Trigonal K2HCl from first principles

The starting structure is that of KCl (Fm-3m), with half of the Cl replaced by H in one ordered arrangement.

The geometry is from PBE (GPAW, 500 eV cutoff) under symmetry constraints. Single-point runs followed with the hybrid HSE06 (VASP) and r2SCAN (VASP). Values from the machine-learned potential PET-OMAD-S follow a separate relaxation.

Computing times, on virtual CPUs of a shared server
Method | k-points | One run
PBE (GPAW) | 7×7×7 | 1.7 min on 2 CPUs
r2SCAN (VASP) | 7×7×7 | not given
HSE06 (VASP) | 4×4×4 | not given
PET-OMAD-S | n/a | under 1 s on 1 CPU
One run is the wall time to compute the 4-atom cell from scratch, at fixed geometry with those k-points, plus any analysis of its bands, orbitals and charges, which differs between methods.

The HSE06 k-mesh misses a band edge, which was reached by a step of 0.09 eV along the PBE bands.

Property | Method and value
Band gap (eV) | PBE gives 3.73, HSE06 gives 4.79, r2SCAN gives 4.21
Formation energy (eV/atom) | PBE gives −1.086, PET-OMAD-S gives −1.095
Volume per atom (Å³) | PBE gives 27.69, PET-OMAD-S gives 26.57
Bulk modulus (GPa) | PBE gives 15, PET-OMAD-S gives 15
Harmonic-mean electron mass (m_e) | PBE gives 0.512
Harmonic-mean hole mass (m_e) | PBE gives 4.99
Shear modulus (GPa) | PBE gives 9, PET-OMAD-S gives 10
Debye temperature from elasticity (K) | PBE gives 250, PET-OMAD-S gives 257
Highest TO phonon at Γ (cm⁻¹) | PBE gives 580, PET-OMAD-S gives 568

In PBE the gap is indirect; the valence edge is mainly H s.

At 0 K, PBE finds no imaginary vibration at the zone centre.

The crystal is trigonal (R-3m). Its primitive cell in POSCAR format:
K2HCl
1.0
-4.27 0 0
-2.135 3.698 0
2.135 -1.2327 -7.0136
H Cl K
1 1 2
Direct
0.5 0.5 0.5
0 0 0
0.7577 0.7577 0.2731
0.2423 0.2423 0.7269

K has 3 Cl at 3.12 and 3 H at 2.93 Å.